Relaxed structures: LaH2

Biaxial strain was applied to LaH2 in the (001) plane. Positive strain is tensile. The atoms and the rest of the lattice relaxed, so that the only stress is the imposed one.

LaH2 (Fm-3m), +1% biaxial strain in the (001) plane, relaxed in LDA (VASP):
{"group": "I4/mmm", "cell": {"a": 3.97, "c": 5.488}, "sites": [["H", "4d", 0, 0.5, 0.25], ["La", "2a", 0, 0, 0]]}

LaH2 (Fm-3m), +2% biaxial strain in the (001) plane, relaxed in PBEsol (our DFT code):
{"group": "I4/mmm", "cell": {"a": 4.036, "c": 5.46}, "sites": [["H", "4d", 0, 0.5, 0.25], ["La", "2a", 0, 0, 0]]}

LaH2 (Fm-3m), +2% biaxial strain in the (001) plane, relaxed in LDA (VASP):
{"group": "I4/mmm", "cell": {"a": 4.009, "c": 5.419}, "sites": [["H", "4d", 0, 0.5, 0.25], ["La", "2a", 0, 0, 0]]}

LaH2 (Fm-3m), +2% biaxial strain in the (001) plane, relaxed in r2SCAN (our DFT code):
{"group": "I4/mmm", "cell": {"a": 4.087, "c": 5.547}, "sites": [["H", "4d", 0, 0.5, 0.25], ["La", "2a", 0, 0, 0]]}

LaH2 (Fm-3m), +2% biaxial strain in the (001) plane, relaxed in PBE (SIESTA):
{"group": "I4/mmm", "cell": {"a": 4.084, "c": 5.54}, "sites": [["H", "4d", 0, 0.5, 0.25], ["La", "2a", 0, 0, 0]]}

LaH2 (Fm-3m), +3% biaxial strain in the (001) plane, relaxed in PBEsol (our DFT code):
{"group": "I4/mmm", "cell": {"a": 4.075, "c": 5.396}, "sites": [["H", "4d", 0, 0.5, 0.25], ["La", "2a", 0, 0, 0]]}

LaH2 (Fm-3m), +3% biaxial strain in the (001) plane, relaxed in LDA (VASP):
{"group": "I4/mmm", "cell": {"a": 4.049, "c": 5.353}, "sites": [["H", "4d", 0, 0.5, 0.25], ["La", "2a", 0, 0, 0]]}

LaH2 (Fm-3m), +3% biaxial strain in the (001) plane, relaxed in r2SCAN (our DFT code):
{"group": "I4/mmm", "cell": {"a": 4.127, "c": 5.491}, "sites": [["H", "4d", 0, 0.5, 0.25], ["La", "2a", 0, 0, 0]]}

LaH2 (Fm-3m), +3% biaxial strain in the (001) plane, relaxed in PBE (SIESTA):
{"group": "I4/mmm", "cell": {"a": 4.124, "c": 5.479}, "sites": [["H", "4d", 0, 0.5, 0.25], ["La", "2a", 0, 0, 0]]}

LaH2 (Fm-3m), +3% biaxial strain in the (001) plane, other dimensions held, relaxed in PBEsol (our DFT code):
{"group": "I4/mmm", "cell": {"a": 4.075, "c": 5.595}, "sites": [["H", "4d", 0, 0.5, 0.25], ["La", "2a", 0, 0, 0]]}

LaH2 (Fm-3m), +3% biaxial strain in the (001) plane, other dimensions held, relaxed in LDA (VASP):
{"group": "I4/mmm", "cell": {"a": 4.049, "c": 5.559}, "sites": [["H", "4d", 0, 0.5, 0.25], ["La", "2a", 0, 0, 0]]}

LaH2 (Fm-3m), +3% biaxial strain in the (001) plane, other dimensions held, relaxed in r2SCAN (our DFT code):
{"group": "I4/mmm", "cell": {"a": 4.127, "c": 5.667}, "sites": [["H", "4d", 0, 0.5, 0.25], ["La", "2a", 0, 0, 0]]}

LaH2 (Fm-3m), +3% biaxial strain in the (001) plane, other dimensions held, relaxed in PBE (SIESTA):
{"group": "I4/mmm", "cell": {"a": 4.124, "c": 5.663}, "sites": [["H", "4d", 0, 0.5, 0.25], ["La", "2a", 0, 0, 0]]}
